Hf3ZrPt2Au6 (I4mm)

Hf3ZrPt2Au6 was derived from Zr2PtAu3 (P4mm) by replacing 75% of the Zr by Hf in an ordered pattern.

r2SCAN: meta-GGA DFT, gave the structure
HSE06: hybrid DFT, relaxed for itself
PBEsol: plane-wave DFT, relaxed for itself
PET-OMat-S: machine-learned potential, relaxed for itself

Computing times, on virtual CPUs of a shared Intel Xeon server
Method | k-points | One run
r2SCAN | 6×6×6 | 2.5 min on 2 CPUs
PBEsol | 6×6×6 | 2.6 min on 1 CPU
HSE06 | 6×6×6 | 2.6 min on 16 CPUs
PET-OMat-S | n/a | under 1 s on 1 CPU
One run is the wall time to compute the 12-atom cell from scratch, at fixed geometry with those k-points, plus any analysis of its bands, orbitals and charges, which differs between methods.

HSE06 tends to make a metal's bands too wide and its moments too large, so a GGA is often nearer to measurement. The density of states is a broadened average over interpolated bands, and can be 20% or more from the value at the Fermi level itself.

{"space_group": "I4mm (No. 107)", "abc_angstrom": [5.003, 5.003, 17.345], "angles": [90, 90, 90], "sites": [["Hf", "4b", 0, 0.5, 0.5], ["Hf", "2a", 0, 0, 0.243], ["Zr", "2a", 0, 0, 0.7435], ["Pt", "4b", 0, 0.5, 0.1666], ["Au", "4b", 0, 0.5, 0.3316], ["Au", "2a", 0, 0, 0.0809], ["Au", "2a", 0, 0, 0.58], ["Au", "2a", 0, 0, 0.4143], ["Au", "2a", 0, 0, 0.9155]]}

Property | r2SCAN | HSE06 | PBEsol | PET-OMat-S
Formation energy (eV/atom) | −0.809 | −0.830 | −0.787 | −0.773
Volume per atom (Å³) | 18.09 | 18.08 | 17.71 | 18.39
Bulk modulus (GPa) | n/a | n/a | 188 | 160
Density of states within 0.4 eV of E_F (states/eV per atom) | 0.29 | 0.21 | 0.32 | n/a
Shear modulus (GPa) | n/a | n/a | 65 | 58
Debye temperature from elasticity (K) | n/a | n/a | 250 | 236

It has no band gap in r2SCAN. It has none in HSE06 either.

At 0 K, r2SCAN finds no imaginary vibration at the zone centre.